Relaxed structures: Cs2KAgF6

In Cs2KAgF6, every K atom was replaced by Na or Rb. Each began in the structure of Cs2KAgF6, and the atoms and the lattice relaxed within its symmetry.

Cs2KAgF6 (Fm-3m), relaxed in r2SCAN (VASP):
{"group": "Fm-3m", "cell": {"a": 9.206}, "sites": [["Ag", "4a", 0, 0, 0], ["Cs", "8c", 0.25, 0.25, 0.25], ["F", "24e", 0, 0, 0.2267], ["K", "4b", 0, 0, 0.5]]}

Cs2KAgF6 (Fm-3m), relaxed in WC (Quantum ESPRESSO):
{"group": "Fm-3m", "cell": {"a": 9.185}, "sites": [["Ag", "4a", 0, 0, 0], ["Cs", "8c", 0.25, 0.25, 0.25], ["F", "24e", 0, 0, 0.227], ["K", "4b", 0, 0, 0.5]]}

Cs2KAgF6 (Fm-3m), relaxed in PBE+D4 (CP2K):
{"group": "Fm-3m", "cell": {"a": 9.348}, "sites": [["Ag", "4a", 0, 0, 0], ["Cs", "8c", 0.25, 0.25, 0.25], ["F", "24e", 0, 0, 0.2268], ["K", "4b", 0, 0, 0.5]]}

Cs2NaAgF6 (Fm-3m), relaxed in WC (Quantum ESPRESSO):
{"group": "Fm-3m", "cell": {"a": 8.839}, "sites": [["Ag", "4a", 0, 0, 0], ["Cs", "8c", 0.25, 0.25, 0.25], ["F", "24e", 0, 0, 0.237], ["Na", "4b", 0, 0, 0.5]]}

Cs2NaAgF6 (Fm-3m), relaxed in PBE+D4 (CP2K):
{"group": "Fm-3m", "cell": {"a": 8.991}, "sites": [["Ag", "4a", 0, 0, 0], ["Cs", "8c", 0.25, 0.25, 0.25], ["F", "24e", 0, 0, 0.2373], ["Na", "4b", 0, 0, 0.5]]}

Cs2RbAgF6 (Fm-3m), relaxed in WC (Quantum ESPRESSO):
{"group": "Fm-3m", "cell": {"a": 9.367}, "sites": [["Ag", "4a", 0, 0, 0], ["Cs", "8c", 0.25, 0.25, 0.25], ["F", "24e", 0, 0, 0.2225], ["Rb", "4b", 0, 0, 0.5]]}

Cs2RbAgF6 (Fm-3m), relaxed in PBE+D4 (CP2K):
{"group": "Fm-3m", "cell": {"a": 9.534}, "sites": [["Ag", "4a", 0, 0, 0], ["Cs", "8c", 0.25, 0.25, 0.25], ["F", "24e", 0, 0, 0.2222], ["Rb", "4b", 0, 0, 0.5]]}
